Orthorhombic Hf4TiPt3 from first principles

This crystal was modelled from Ta5Pt3 (Cmmm) by replacing 20% of the Ta by Ti in an ordered pattern, then replacing Ta by Hf.

How was it computed?
We optimised the atoms and lattice with plane-wave r2SCAN in VASP, keeping the symmetry. For comparison we relaxed it with PBEsol (Quantum ESPRESSO) and GAM (VASP).

Computing times, on virtual CPUs of a shared Intel Xeon server
Method | k-points | One run
r2SCAN (VASP) | 7×7×9 | not given
r2SCAN (GPAW) | 7×7×9 | 3.5 min on 8 CPUs
PBEsol (Quantum ESPRESSO) | 7×7×9 | not given
GAM (VASP) | 7×7×9 | not given
LAK (VASP) | 7×7×9 | not given
PBEsol+DMFT (w2dynamics) | 8×6×6 | not given
One run is the wall time to compute the 8-atom cell from scratch, at fixed geometry with those k-points, plus any analysis of its bands, orbitals and charges, which differs between methods. DMFT's k-points and times are for primitive cells, which can have fewer atoms, and one run covers its bands and all the iterations of its loop.

The cell's proportions changed by 60% as it relaxed. A machine-learned potential finds that this structure, once disturbed, distorts and gains at least 13 meV per atom. GAM is a nonseparable gradient functional of the Minnesota family, made for molecules, including those with transition metals. The density of states is a broadened average over interpolated bands, and can be 20% or more from the value at the Fermi level itself.

Where are the atoms?
The crystal is orthorhombic, Cmmm (No. 65), with a = 6.530 Å, b = 9.597 Å, c = 4.692 Å. Its sites are Ti 2a (0, 0, 0); Hf 4e (1/4, 1/4, 0), 4h (0.264, 0, 1/2); Pt 2b (0, 1/2, 0), 4j (0, 0.215, 1/2).

What does the calculation predict?
Formation energy (eV/atom): r2SCAN gives −0.799, PBEsol gives −0.749, GAM gives −0.543
Volume per atom (Å³): r2SCAN gives 18.38, PBEsol gives 17.90, GAM gives 18.64
Density of states at E_F (states/eV per atom): r2SCAN gives 1.21, PBEsol gives 1.17, GAM gives 1.35

It has no band gap in r2SCAN, and the states at the Fermi level are mainly Hf d and Ti d. The machine-learned potential PET-MAD-S 1.6 has no result, as it relaxes the crystal to another structure. Dynamical mean-field theory (PBEsol+DMFT in w2dynamics; U = 3.7 eV and J = 0.57 eV on Ti d) describes the paramagnet at 600 K. Such results depend on U and J. The paramagnet is a metal whose quasiparticles are damped, so its mass enhancement is rough. It has a mass enhancement of 1.3 and unscreened d moments of up to 0.9 μB.